Orthorhombic LiScInAl from first principles

LiScInAl was derived from MgScInAl (Pmmm) by replacing Mg by Li.

r2SCAN: meta-GGA DFT (VASP), gave the structure
PBEsol: plane-wave DFT (Quantum ESPRESSO), relaxed for itself
RPA@r2SCAN: random-phase approximation (VASP), at the r2SCAN geometry
PET-OMAD-S: machine-learned potential, relaxed for itself

Computing times, on virtual CPUs of a shared AMD EPYC server
Method | k-points | One run
r2SCAN (VASP) | 8×8×8 | not given
PBEsol (Quantum ESPRESSO) | 8×8×8 | 1.9 min on 2 CPUs
SCAN+rVV10 (VASP) | 8×8×8 | not given
RPA@r2SCAN (VASP) | n/a | not given
PET-OMAD-S | n/a | under 1 s on 1 CPU
One run is the wall time to compute the 4-atom cell from scratch, at fixed geometry with those k-points, plus any analysis of its bands, orbitals and charges, which differs between methods. The RPA's time for a cell covers about twenty starts of its program, on the primitive cell and several k-meshes, which count as one run.

The cell's proportions changed by 25% as it relaxed. The RPA's numerical error is about 5 meV per atom in a crystal with a clear gap and 15 in one without, or at times three times that, so it doesn't resolve smaller differences. The Fermi velocity is from interpolated bands, which at times puts it 10 to 20% too low. The density of states is a broadened average over interpolated bands, and can be 20% or more from the value at the Fermi level itself.

The crystal is orthorhombic (Pmmm). Its primitive cell in POSCAR format:
LiScInAl
1.0
3.6569 0 0
0 4.548 0
0 0 4.6785
Li Al Sc In
1 1 1 1
Direct
0 0.5 0.5
0.5 0.5 0
0 0 0
0.5 0 0.5

At 0 K, PET-OMAD-S finds it unstable, with imaginary vibration in a supercell of 64 atoms (down to 68i cm⁻¹).

Property | Method and value
Formation energy (eV/atom) | r2SCAN gives −0.396, PBEsol gives −0.367, RPA@r2SCAN gives −0.349, PET-OMAD-S gives −0.347
Volume per atom (Å³) | r2SCAN gives 19.45, PBEsol gives 18.92, PET-OMAD-S gives 19.03
Bulk modulus (GPa) | PET-OMAD-S gives 56
Density of states at E_F (states/eV per atom) | r2SCAN gives 0.36, PBEsol gives 0.39
Mean Fermi velocity (10⁵ m/s) | r2SCAN gives 6.7, PBEsol gives 6.1

It has no band gap in r2SCAN, and the states at the Fermi level are mainly Sc d.